Tetragonal HfGeP from first principles

This crystal was built from TaSiP (P4/nmm) by replacing Si by Ge, then replacing Ta by Hf.

How was it computed?
We optimised the atoms and lattice with plane-wave r2SCAN in our DFT code, keeping the symmetry. For comparison we relaxed it with the hybrid HSE06 (our DFT code), PBEsol (our DFT code) and the machine-learned potential PET-MAD-S 1.6.

Computing times, on virtual CPUs of a shared AMD EPYC server
Method | k-points | One run
r2SCAN (our DFT code) | 10×10×5 | 64 s on 1 CPU
r2SCAN (VASP) | 10×10×5 | not given
PBEsol (our DFT code) | 10×10×5 | 49 s on 1 CPU
revTPSS (VASP) | 10×10×5 | not given
HSE06 (our DFT code) | 8×8×4 | 1.8 min on 4 CPUs
HISS (our DFT code) | 8×8×4 | 75 s on 4 CPUs
PET-MAD-S 1.6 | n/a | under 1 s on 1 CPU
One run is the wall time to compute the 6-atom cell from scratch, at fixed geometry with those k-points, plus any analysis of its bands, orbitals and charges, which differs between methods.

The formation energy's elemental references include orthorhombic P. HSE06 tends to make a metal's bands too wide and its moments too large, so a GGA is often nearer to measurement. The density of states is a broadened average over interpolated bands, and can be 20% or more from the value at the Fermi level itself.

Where are the atoms?
The crystal is tetragonal (P4/nmm). Its primitive cell in extended XYZ format, in Å:
6
Lattice="3.5877 0 0 0 3.5877 0 0 0 8.1519" pbc="T T T"
Ge 0 0 0
Ge 1.794 1.794 0
P 1.794 0 5.023
P 0 1.794 3.129
Hf 1.794 0 2.29
Hf 0 1.794 5.862

What is known of its stability?
At 0 K, r2SCAN finds no imaginary vibration at the zone centre.

What does the calculation predict?
Property | r2SCAN | HSE06 | PBEsol | PET-MAD-S 1.6
Formation energy (eV/atom) | −0.774 | −0.780 | −0.801 | −0.808
Volume per atom (Å³) | 17.49 | 17.42 | 17.04 | 17.59
Bulk modulus (GPa) | n/a | 132 | 133 | 115
Density of states at E_F (states/eV per atom) | 0.30 | 0.29 | 0.31 | n/a
Highest phonon at Γ (cm⁻¹) | 284 | 292 | 292 | 273

It has no band gap in r2SCAN, and the states at the Fermi level are mainly Hf d, P p and Ge p. It has none in HSE06 or HISS either.